Relaxed structures: V3Ge

Shear strain was applied to V3Ge between [001] and [110]. The strain is the decrease of the right angle between them, in hundredths of a radian. Only the atoms relaxed in the strained cells.

V3Ge (Pm-3n), relaxed in revTPSS (VASP):
{"group": "Pm-3n", "cell": {"a": 4.721}, "sites": [["Ge", "2a", 0, 0, 0], ["V", "6c", 0, 0.5, 0.25]]}

V3Ge (Pm-3n), relaxed in HSEsol (our DFT code):
{"group": "Pm-3n", "cell": {"a": 4.678}, "sites": [["Ge", "2a", 0, 0, 0], ["V", "6c", 0, 0.5, 0.25]]}

V3Ge (Pm-3n), +1.2% shear strain between [001] and [110], relaxed in r2SCAN (our DFT code):
{"group": "C2/c", "cell": {"a": 6.699, "b": 6.698, "c": 4.737, "beta": 90.69}, "sites": [["Ge", "4d", 0.25, 0.25, 0.5], ["V", "4e", 0, 0.4977, 0.75], ["V", "8f", 0.125, 0.125, 0.9977]]}

V3Ge (Pm-3n), +1.2% shear strain between [001] and [110], relaxed in PBEsol (our DFT code):
{"group": "C2/c", "cell": {"a": 6.654, "b": 6.654, "c": 4.705, "beta": 90.69}, "sites": [["Ge", "4d", 0.25, 0.25, 0.5], ["V", "4e", 0, 0.4971, 0.75], ["V", "8f", 0.1249, 0.125, 0.997]]}

V3Ge (Pm-3n), +1.2% shear strain between [001] and [110], relaxed in HSE06 (our DFT code):
{"group": "C2/c", "cell": {"a": 6.672, "b": 6.672, "c": 4.718, "beta": 90.69}, "sites": [["Ge", "4d", 0.25, 0.25, 0.5], ["V", "4e", 0, 0.497, 0.75], ["V", "8f", 0.125, 0.1249, 0.9972]]}

V3Ge (Pm-3n), +1.2% shear strain between [001] and [110], relaxed in HSEsol (our DFT code):
{"group": "C2/c", "cell": {"a": 6.616, "b": 6.616, "c": 4.678, "beta": 90.69}, "sites": [["Ge", "4d", 0.25, 0.25, 0.5], ["V", "4e", 0, 0.497, 0.75], ["V", "8f", 0.125, 0.1247, 0.9971]]}

V3Ge (Pm-3n), +2.4% shear strain between [001] and [110], relaxed in r2SCAN (our DFT code):
{"group": "C2/c", "cell": {"a": 6.699, "b": 6.698, "c": 4.737, "beta": 91.38}, "sites": [["Ge", "4d", 0.25, 0.25, 0.5], ["V", "4e", 0, 0.496, 0.75], ["V", "8f", 0.125, 0.1248, 0.9958]]}

V3Ge (Pm-3n), +2.4% shear strain between [001] and [110], relaxed in PBEsol (our DFT code):
{"group": "C2/c", "cell": {"a": 6.655, "b": 6.654, "c": 4.705, "beta": 91.38}, "sites": [["Ge", "4d", 0.25, 0.25, 0.5], ["V", "4e", 0, 0.4955, 0.75], ["V", "8f", 0.1248, 0.1249, 0.9951]]}

V3Ge (Pm-3n), +2.4% shear strain between [001] and [110], relaxed in HSE06 (our DFT code):
{"group": "C2/c", "cell": {"a": 6.672, "b": 6.672, "c": 4.718, "beta": 91.38}, "sites": [["Ge", "4d", 0.25, 0.25, 0.5], ["V", "4e", 0, 0.4957, 0.75], ["V", "8f", 0.1249, 0.1247, 0.996]]}

V3Ge (Pm-3n), +2.4% shear strain between [001] and [110], relaxed in HSEsol (our DFT code):
{"group": "C2/c", "cell": {"a": 6.616, "b": 6.616, "c": 4.678, "beta": 91.38}, "sites": [["Ge", "4d", 0.25, 0.25, 0.5], ["V", "4e", 0, 0.4961, 0.75], ["V", "8f", 0.124, 0.1241, 0.996]]}

V3Ge (Pm-3n), +3.6% shear strain between [001] and [110], relaxed in r2SCAN (our DFT code):
{"group": "C2/c", "cell": {"a": 6.699, "b": 6.698, "c": 4.737, "beta": 92.06}, "sites": [["Ge", "4d", 0.25, 0.25, 0.5], ["V", "4e", 0, 0.4946, 0.75], ["V", "8f", 0.125, 0.1246, 0.9943]]}

V3Ge (Pm-3n), +3.6% shear strain between [001] and [110], relaxed in PBEsol (our DFT code):
{"group": "C2/c", "cell": {"a": 6.655, "b": 6.654, "c": 4.706, "beta": 92.06}, "sites": [["Ge", "4d", 0.25, 0.25, 0.5], ["V", "4e", 0, 0.4942, 0.75], ["V", "8f", 0.1246, 0.1247, 0.9937]]}

V3Ge (Pm-3n), +3.6% shear strain between [001] and [110], relaxed in LDA (GPAW):
{"group": "C2/c", "cell": {"a": 6.599, "b": 6.598, "c": 4.666, "beta": 92.06}, "sites": [["Ge", "4d", 0.25, 0.25, 0.5], ["V", "4e", 0, 0.4948, 0.75], ["V", "8f", 0.1245, 0.125, 0.9945]]}

V3Ge (Pm-3n), +3.6% shear strain between [001] and [110], relaxed in revTPSS (VASP):
{"group": "C2/c", "cell": {"a": 6.677, "b": 6.676, "c": 4.722, "beta": 92.06}, "sites": [["Ge", "4d", 0.25, 0.25, 0.5], ["V", "4e", 0, 0.4942, 0.75], ["V", "8f", 0.1249, 0.1247, 0.9938]]}

V3Ge (Pm-3n), +3.6% shear strain between [001] and [110], relaxed in TM (VASP):
{"group": "C2/c", "cell": {"a": 6.685, "b": 6.684, "c": 4.727, "beta": 92.06}, "sites": [["Ge", "4d", 0.25, 0.25, 0.5], ["V", "4e", 0, 0.4948, 0.75], ["V", "8f", 0.1247, 0.1255, 0.9949]]}

V3Ge (Pm-3n), +3.6% shear strain between [001] and [110], relaxed in HSE06 (our DFT code):
{"group": "C2/c", "cell": {"a": 6.673, "b": 6.672, "c": 4.718, "beta": 92.06}, "sites": [["Ge", "4d", 0.25, 0.25, 0.5], ["V", "4e", 0, 0.4955, 0.75], ["V", "8f", 0.1237, 0.1244, 0.9948]]}

V3Ge (Pm-3n), +3.6% shear strain between [001] and [110], relaxed in HSEsol (our DFT code):
{"group": "C2/c", "cell": {"a": 6.617, "b": 6.616, "c": 4.679, "beta": 92.06}, "sites": [["Ge", "4d", 0.25, 0.25, 0.5], ["V", "4e", 0, 0.4959, 0.75], ["V", "8f", 0.1234, 0.1241, 0.9945]]}
